Tetragonal BaVSb2 from first principles

BaVSb2 was built from BaMnSb2 (I4/mmm) by replacing Mn by V.

Method
Structure relaxed by PBEsol in the program Quantum ESPRESSO. Also run on that structure: LDA (VASP). Relaxed separately: the machine-learned potential PET-OMat-S.

Computing times, on virtual CPUs of a shared server
Method | k-points | One run
PBEsol (Quantum ESPRESSO) | 8×8×8 | 5.3 min on 16 CPUs
LDA (VASP) | 8×8×8 | not given
PET-OMat-S | n/a | under 1 s on 1 CPU
One run is the wall time to compute the 8-atom cell from scratch, at fixed geometry with those k-points, plus any analysis of its bands, orbitals and charges, which differs between methods.

A machine-learned potential finds that this structure, once disturbed, distorts and gains at least 7 meV per atom. The density of states is a broadened average over interpolated bands, and can be 20% or more from the value at the Fermi level itself. Bulk BaVSb2 was computed with one antiparallel order, which can lower its symmetry. At its relaxed geometry under PBEsol, the parallel order ends about 50 meV per magnetic atom higher, and no other order was tried.

Structure
{"space_group": "I4/mmm (No. 139)", "abc_angstrom": [4.225, 4.225, 25.307], "angles": [90, 90, 90], "sites": [["V", "4d", 0, 0.5, 0.25], ["Sb", "4e", 0, 0, 0.3172], ["Sb", "4c", 0, 0.5, 0], ["Ba", "4e", 0, 0, 0.114]]}

Properties
Property | PBEsol | PET-OMat-S | LDA
Formation energy (eV/atom) | −0.458 | −0.430 | n/a
Volume per atom (Å³) | 28.24 | 29.67 | n/a
Density of states at E_F (states/eV per atom) | 0.70 | n/a | 0.80

It has no band gap in PBEsol, and the states at the Fermi level are mainly V d and Sb p.

Stability
At 0 K, PET-OMat-S finds it unstable, with imaginary vibration at the zone centre (down to 44i cm⁻¹).